Relaxed structures: Ti3VCo4

In Ti3VCo4, one Ti atom in 12 (14-fold site) was replaced by Mg or Ta. All runs used one cell of 32 atoms, in which the atoms and the lattice relaxed.

Mg substituting for Ti (14-fold site) in Ti3VCo4 (P4/mmm), 1 in 12, spin-polarized, relaxed in PBEsol:
{"group": "I4mm", "cell": {"a": 5.845, "c": 23.375}, "sites": [["Co", "8c", 0.2419, 0.2419, 0.6917], ["Co", "8c", 0.2438, 0.2438, 0.5617], ["Co", "8c", 0.2479, 0.2479, 0.3099], ["Co", "8c", 0.2484, 0.2484, 0.9367], ["Mg", "2a", 0, 0, 0.127], ["Ti", "2a", 0, 0, 0.0014], ["Ti", "2a", 0, 0, 0.3732], ["Ti", "2a", 0, 0, 0.4992], ["Ti", "2a", 0, 0, 0.6262], ["Ti", "2a", 0, 0, 0.8734], ["Ti", "4b", 0, 0.5, 0.1267], ["Ti", "4b", 0, 0.5, 0.3732], ["Ti", "4b", 0, 0.5, 0.4999], ["V", "2a", 0, 0, 0.2487], ["V", "2a", 0, 0, 0.7512], ["V", "4b", 0, 0.5, 0.2501]]}

Ta substituting for Ti (14-fold site) in Ti3VCo4 (P4/mmm), 1 in 12, spin-polarized, relaxed in PBEsol:
{"group": "I4mm", "cell": {"a": 5.87, "c": 23.307}, "sites": [["Co", "8c", 0.2433, 0.2433, 0.6913], ["Co", "8c", 0.248, 0.248, 0.5626], ["Co", "8c", 0.2495, 0.2495, 0.81], ["Co", "8c", 0.2498, 0.2498, 0.4362], ["Ta", "2a", 0, 0, 0.1279], ["Ti", "2a", 0, 0, 0.3723], ["Ti", "2a", 0, 0, 0.4988], ["Ti", "2a", 0, 0, 0.626], ["Ti", "2a", 0, 0, 0.8739], ["Ti", "2a", 0, 0, 0.9997], ["Ti", "4b", 0, 0.5, 0.1269], ["Ti", "4b", 0, 0.5, 0.3732], ["Ti", "4b", 0, 0.5, 0.4995], ["V", "2a", 0, 0, 0.2495], ["V", "2a", 0, 0, 0.7517], ["V", "4b", 0, 0.5, 0.2504]]}
